Trigonal YZrTaO6 from first principles

YZrTaO6 was derived from YTiTaO6 (P-31c) by replacing Ti by Zr.

How was it computed?
The geometry is from r2SCAN (VASP, 520 eV cutoff) under symmetry constraints. Single-point runs followed with the hybrid HSE06 (VASP). Values from PBEsol (VASP) and the machine-learned potential SevenNet-l3i5 follow a separate relaxation.

Computing times, on virtual CPUs of a shared Intel Xeon server
Method | k-points | One run
r2SCAN (VASP) | 5×5×3 | 3.8 min on 2 CPUs
PBEsol (VASP) | 5×5×3 | 3.8 min on 1 CPU
HSE06 (VASP) | 3×3×1 | 15 min on 2 CPUs
SevenNet-l3i5 | n/a | 1.1 s on 1 CPU
One run is the wall time to compute the 18-atom cell from scratch, at fixed geometry with those k-points, plus any analysis of its bands, orbitals and charges, which differs between methods.

A static permittivity above about 25 can be sensitive to the pseudopotential for Ta. Programs then differ by 10 to 40%, and two that agree can share an error.

Where are the atoms?
{"space_group": "P-31c (No. 163)", "abc_angstrom": [5.371, 5.371, 9.555], "angles": [90, 90, 120], "sites": [["O", "12i", 0.3614, 0.0147, 0.137], ["Zr", "2c", 0.3333, 0.6667, 0.25], ["Y", "2b", 0, 0, 0], ["Ta", "2d", 0.6667, 0.3333, 0.25]]}

Y has 6 O at 2.31 Å; Zr has 6 O at 2.10 Å; Ta has 6 O at 1.99 Å.

What does the calculation predict?
Property | r2SCAN | HSE06 | PBEsol | SevenNet-l3i5
Band gap (eV) | 4.57 | 5.66 | 4.01 | n/a
Formation energy (eV/atom) | −3.582 | n/a | −3.350 | −3.226
Volume per atom (Å³) | 13.26 | n/a | 13.09 | 13.62
Mean static permittivity | n/a | n/a | 25.5 | n/a
Bulk modulus (GPa) | 160 | n/a | 158 | 145
Harmonic-mean electron mass (m_e) | 1.290 | n/a | 1.174 | n/a

In r2SCAN the gap is nearly direct; the valence edge is mainly O p; the conduction edge is mainly Ta d and Zr d.

What is known of its stability?
At 0 K, PBEsol finds no imaginary vibration at the zone centre.